Computed properties of Mo8FeW (P-1)

Mo8FeW was derived from Mo4Cr (I4/m) by replacing 50% of the Cr by W in an ordered pattern, then replacing Cr by Fe.

r2SCAN: meta-GGA DFT, gave the structure
HSE06: hybrid DFT, relaxed for itself
PBEsol: plane-wave DFT, relaxed for itself

Computing times, on virtual CPUs of a shared AMD EPYC server
Method | k-points | One run
r2SCAN | 6×6×5 | 2.1 min on 2 CPUs
PBEsol | 6×6×5 | 2.1 min on 1 CPU
HSE06 | 6×6×5 | 3.2 min on 12 CPUs
One run is the wall time to compute the 10-atom cell from scratch, at fixed geometry with those k-points, plus any analysis of its bands, orbitals and charges, which differs between methods.

r2SCAN tends to overstate a metal's moments. HSE06 tends to make a metal's bands too wide and its moments too large, so a GGA is often nearer to measurement. Bulk Mo8FeW was computed with parallel spins. At its relaxed geometry under PBEsol, the lower of two antiparallel starts ends about 30 meV per magnetic atom lower, so the moment, gap and stability given are not the ground state's. That test may not hold for r2SCAN, which finds much larger moments.

{"space_group": "P-1 (No. 2)", "abc_angstrom": [5.187, 5.187, 6.279], "angles": [72.53, 72.57, 84.88], "sites": [["W", "1a", 0, 0, 0], ["Fe", "1b", 0, 0, 0.5], ["Mo", "2i", 0.4005, 0.1973, 0.1021], ["Mo", "2i", 0.4048, 0.1984, 0.5997], ["Mo", "2i", 0.1966, 0.5939, 0.3021], ["Mo", "2i", 0.8014, 0.4006, 0.2002]]}

Formation energy (eV/atom): r2SCAN gives 0.064, HSE06 gives 0.068, PBEsol gives 0.061
Spin moment per atom (μB): r2SCAN gives 0.29, HSE06 gives 0.33, PBEsol gives 0.25
Volume per atom (Å³): r2SCAN gives 15.37, HSE06 gives 15.24, PBEsol gives 15.01
Bulk modulus (GPa): PBEsol gives 271

It has no band gap in r2SCAN, and the states at the Fermi level are mainly Mo d. It has none in HSE06 either.

At 0 K, r2SCAN finds no imaginary vibration at the zone centre. In r2SCAN it is unstable against its elements.